Relaxed structures: YAlGeO5

In YAlGeO5, one O atom in 20 (next to 2 Ge) was replaced by N or F. All runs used one cell of 32 atoms, in which the atoms and the lattice relaxed.

YAlGeO5 (Pbam), relaxed in r2SCAN+D3(BJ):
{"group": "Pbam", "cell": {"a": 7.214, "b": 8.316, "c": 5.598}, "sites": [["Al", "4e", 0, 0, 0.2495], ["Ge", "4h", 0.1192, 0.6444, 0.5], ["O", "4f", 0, 0.5, 0.2859], ["O", "4g", 0.162, 0.0535, 0], ["O", "4h", 0.154, 0.0694, 0.5], ["O", "8i", 0.106, 0.7877, 0.2543], ["Y", "4g", 0.1421, 0.3262, 0]]}

YAlGeO5 (Pbam), relaxed in r2SCAN0:
{"group": "Pbam", "cell": {"a": 7.202, "b": 8.285, "c": 5.57}, "sites": [["Al", "4e", 0, 0, 0.2499], ["Ge", "4h", 0.1192, 0.6437, 0.5], ["O", "4f", 0, 0.5, 0.287], ["O", "4g", 0.1612, 0.0533, 0], ["O", "4h", 0.1549, 0.069, 0.5], ["O", "8i", 0.1052, 0.7871, 0.2557], ["Y", "4g", 0.1432, 0.3262, 0]]}

N substituting for O (next to 2 Ge) in YAlGeO5 (Pbam), 1 in 20, spin-polarized, relaxed in r2SCAN:
32
Lattice="0 0 5.6459 7.1936 0.0054 0 0.0056 8.3835 0" pbc="T T T"
Y 4.616 1.459 0.007
O 4.763 3.753 0.003
O 2.436 4.636 0.003
Y 2.583 6.93 0.007
Al 0 0 1.403
O 6.395 1.741 1.445
O 2.84 2.412 1.438
Al 3.6 4.194 1.406
O 4.359 5.977 1.438
O 0.804 6.648 1.445
O 3.597 0.003 1.614
N 0.003 4.192 1.64
O 1.103 0.602 2.824
Ge 2.747 1.211 2.817
Ge 6.359 2.957 2.84
O 4.725 3.629 2.818
O 2.474 4.76 2.818
Ge 0.84 5.432 2.84
Ge 4.453 7.178 2.817
O 6.096 7.787 2.824
O 3.597 0.003 4.02
O 0.003 4.192 4.106
Al 0 0 4.231
O 6.425 1.772 4.211
O 2.855 2.414 4.196
Al 3.6 4.194 4.234
O 4.344 5.975 4.196
O 0.775 6.617 4.211
O 1.166 0.453 5.633
Y 1.019 2.718 5.609
Y 6.18 5.671 5.609
O 6.034 7.936 5.633

N substituting for O (next to 2 Ge) in YAlGeO5 (Pbam), 1 in 20, spin-polarized, relaxed in PBEsol:
32
Lattice="0 0 5.6454 7.1758 0.009 0 0.0099 8.3758 0" pbc="T T T"
Y 4.601 1.456 0.004
O 4.757 3.75 0.01
O 2.429 4.635 0.01
Y 2.584 6.928 0.004
Al 0 0 1.394
O 6.37 1.741 1.423
O 2.839 2.413 1.425
Al 3.593 4.192 1.413
O 4.347 5.972 1.425
O 0.816 6.644 1.423
O 3.588 0.005 1.604
N 0.005 4.188 1.628
O 1.091 0.612 2.818
Ge 2.741 1.217 2.816
Ge 6.362 2.963 2.829
O 4.705 3.614 2.823
O 2.48 4.77 2.823
Ge 0.824 5.422 2.829
Ge 4.444 7.168 2.816
O 6.095 7.772 2.818
O 3.588 0.005 4.028
O 0.005 4.188 4.126
Al 0 0 4.231
O 6.404 1.775 4.217
O 2.846 2.416 4.211
Al 3.593 4.192 4.236
O 4.34 5.968 4.211
O 0.782 6.61 4.217
O 1.174 0.457 5.629
Y 1.001 2.72 5.627
Y 6.185 5.665 5.627
O 6.012 7.928 5.629

N substituting for O (next to 2 Ge) in YAlGeO5 (Pbam), 1 in 20, spin-polarized, relaxed in r2SCAN+D3(BJ):
32
Lattice="0 0 5.6323 7.1624 0.005 0 0.0052 8.3658 0" pbc="T T T"
Y 4.591 1.455 0.007
O 4.747 3.744 0.003
O 2.421 4.627 0.003
Y 2.577 6.916 0.007
Al 0 0 1.4
O 6.365 1.735 1.44
O 2.826 2.408 1.434
Al 3.584 4.185 1.402
O 4.342 5.962 1.434
O 0.803 6.636 1.44
O 3.581 0.003 1.61
N 0.003 4.183 1.632
O 1.097 0.603 2.817
Ge 2.737 1.211 2.81
Ge 6.335 2.948 2.833
O 4.705 3.621 2.81
O 2.463 4.75 2.81
Ge 0.833 5.423 2.833
Ge 4.431 7.16 2.81
O 6.071 7.768 2.817
O 3.581 0.003 4.012
O 0.003 4.183 4.095
Al 0 0 4.222
O 6.395 1.766 4.202
O 2.842 2.411 4.187
Al 3.584 4.185 4.225
O 4.326 5.96 4.187
O 0.773 6.604 4.202
O 1.165 0.453 5.62
Y 1.009 2.712 5.597
Y 6.159 5.659 5.597
O 6.003 7.918 5.62

N substituting for O (next to 2 Ge) in YAlGeO5 (Pbam), 1 in 20, spin-polarized, relaxed in r2SCAN0:
32
Lattice="0 0 5.6057 7.1626 0.0064 0 0.0068 8.3292 0" pbc="T T T"
Y 4.6 1.45 0.008
O 4.742 3.729 0.001
O 2.428 4.607 0.001
Y 2.57 6.885 0.008
Al 0 0 1.397
O 6.374 1.734 1.443
O 2.827 2.394 1.434
Al 3.585 4.168 1.397
O 4.342 5.942 1.434
O 0.796 6.601 1.443
O 3.581 0.003 1.609
N 0.003 4.165 1.63
O 1.104 0.595 2.806
Ge 2.735 1.2 2.797
Ge 6.323 2.939 2.822
O 4.707 3.607 2.799
O 2.462 4.728 2.799
Ge 0.847 5.397 2.822
Ge 4.435 7.135 2.797
O 6.065 7.74 2.806
O 3.581 0.003 3.986
O 0.003 4.165 4.062
Al 0 0 4.202
O 6.402 1.765 4.177
O 2.844 2.394 4.16
Al 3.585 4.168 4.203
O 4.326 5.941 4.16
O 0.767 6.571 4.177
O 1.159 0.448 5.595
Y 1.024 2.699 5.56
Y 6.146 5.636 5.56
O 6.011 7.887 5.595

F substituting for O (next to 2 Ge) in YAlGeO5 (Pbam), 1 in 20, spin-polarized, relaxed in r2SCAN:
32
Lattice="0 0 5.6771 7.2281 0.0311 0 0.0361 8.4179 0" pbc="T T T"
O 1.17 0.469 0.041
Y 4.622 1.481 0.035
Y 2.642 6.968 0.035
O 6.094 7.98 0.041
F 0.018 4.209 1.177
Al 0 0 1.45
Al 3.632 4.224 1.409
O 6.426 1.78 1.459
O 2.846 2.428 1.454
O 4.418 6.021 1.454
O 0.838 6.669 1.459
O 3.614 0.016 1.65
Ge 2.75 1.223 2.846
O 4.749 3.635 2.826
O 2.515 4.814 2.826
Ge 4.514 7.226 2.846
O 1.101 0.602 2.882
Ge 6.358 2.889 2.921
Ge 0.906 5.56 2.921
O 6.163 7.847 2.882
O 0.018 4.209 3.947
O 3.614 0.016 4.058
O 2.876 2.43 4.219
Al 3.632 4.224 4.247
O 4.388 6.019 4.219
Al 0 0 4.315
O 6.408 1.752 4.328
O 0.856 6.697 4.328
Y 1.084 2.713 5.617
Y 6.18 5.736 5.617
O 4.786 3.779 5.662
O 2.478 4.67 5.662

F substituting for O (next to 2 Ge) in YAlGeO5 (Pbam), 1 in 20, spin-polarized, relaxed in PBEsol:
32
Lattice="0 0 5.6791 7.2273 0.022 0 0.0256 8.4017 0" pbc="T T T"
O 1.183 0.468 0.039
Y 4.618 1.473 0.033
Y 2.635 6.951 0.033
O 6.069 7.956 0.039
F 0.013 4.201 1.205
Al 0 0 1.442
O 6.437 1.777 1.436
O 2.84 2.42 1.44
Al 3.626 4.212 1.405
O 4.413 6.003 1.44
O 0.815 6.647 1.436
O 3.614 0.011 1.641
Ge 2.748 1.221 2.846
O 4.731 3.62 2.827
O 2.522 4.804 2.827
Ge 4.505 7.203 2.846
O 1.093 0.601 2.881
Ge 6.348 2.878 2.918
Ge 0.905 5.546 2.918
O 6.16 7.822 2.881
O 0.013 4.201 3.956
O 3.614 0.011 4.066
O 2.87 2.421 4.236
O 4.383 6.003 4.236
Al 0 0 4.32
O 6.416 1.747 4.346
Al 3.626 4.212 4.254
O 0.837 6.676 4.346
Y 1.077 2.707 5.623
Y 6.176 5.717 5.623
O 4.79 3.764 5.665
O 2.463 4.66 5.665

F substituting for O (next to 2 Ge) in YAlGeO5 (Pbam), 1 in 20, spin-polarized, relaxed in r2SCAN+D3(BJ):
32
Lattice="0 0 5.6624 7.1907 0.0308 0 0.0356 8.4017 0" pbc="T T T"
O 1.171 0.468 0.039
Y 4.592 1.477 0.034
Y 2.635 6.955 0.034
O 6.056 7.964 0.039
F 0.018 4.201 1.198
Al 0 0 1.443
O 6.393 1.777 1.449
Al 3.613 4.216 1.405
O 0.833 6.656 1.449
O 2.83 2.425 1.45
O 4.396 6.007 1.45
O 3.595 0.015 1.645
Ge 2.738 1.223 2.838
O 4.727 3.628 2.818
O 2.499 4.804 2.818
Ge 4.489 7.21 2.838
O 1.095 0.6 2.873
Ge 6.332 2.882 2.912
Ge 0.894 5.55 2.912
O 6.132 7.833 2.873
O 0.018 4.201 3.944
O 3.595 0.015 4.048
O 2.861 2.427 4.208
Al 3.613 4.216 4.236
O 4.365 6.006 4.208
Al 0 0 4.303
O 6.374 1.747 4.316
O 0.853 6.686 4.316
Y 1.07 2.708 5.604
O 4.767 3.773 5.647
O 2.459 4.66 5.647
Y 6.156 5.725 5.604

F substituting for O (next to 2 Ge) in YAlGeO5 (Pbam), 1 in 20, spin-polarized, relaxed in r2SCAN0:
32
Lattice="0 0 5.6354 7.1888 0.0304 0 0.0354 8.365 0" pbc="T T T"
O 1.162 0.461 0.042
Y 4.603 1.472 0.036
Y 2.622 6.924 0.036
O 6.062 7.934 0.042
F 0.018 4.182 1.142
Al 0 0 1.443
Al 3.612 4.198 1.401
O 6.396 1.775 1.462
O 2.839 2.408 1.45
O 4.385 5.988 1.45
O 0.829 6.62 1.462
O 3.594 0.015 1.644
Ge 2.738 1.212 2.825
O 4.733 3.614 2.806
O 2.492 4.782 2.806
Ge 4.486 7.184 2.825
O 1.102 0.596 2.862
Ge 6.331 2.879 2.901
Ge 0.893 5.516 2.901
O 6.122 7.8 2.862
O 0.018 4.182 3.924
O 3.594 0.015 4.023
O 2.869 2.41 4.181
Al 3.612 4.198 4.214
O 4.355 5.985 4.181
Al 0 0 4.282
O 6.377 1.745 4.286
O 0.847 6.651 4.286
Y 1.086 2.694 5.574
O 4.757 3.758 5.62
O 2.467 4.638 5.62
Y 6.139 5.702 5.574
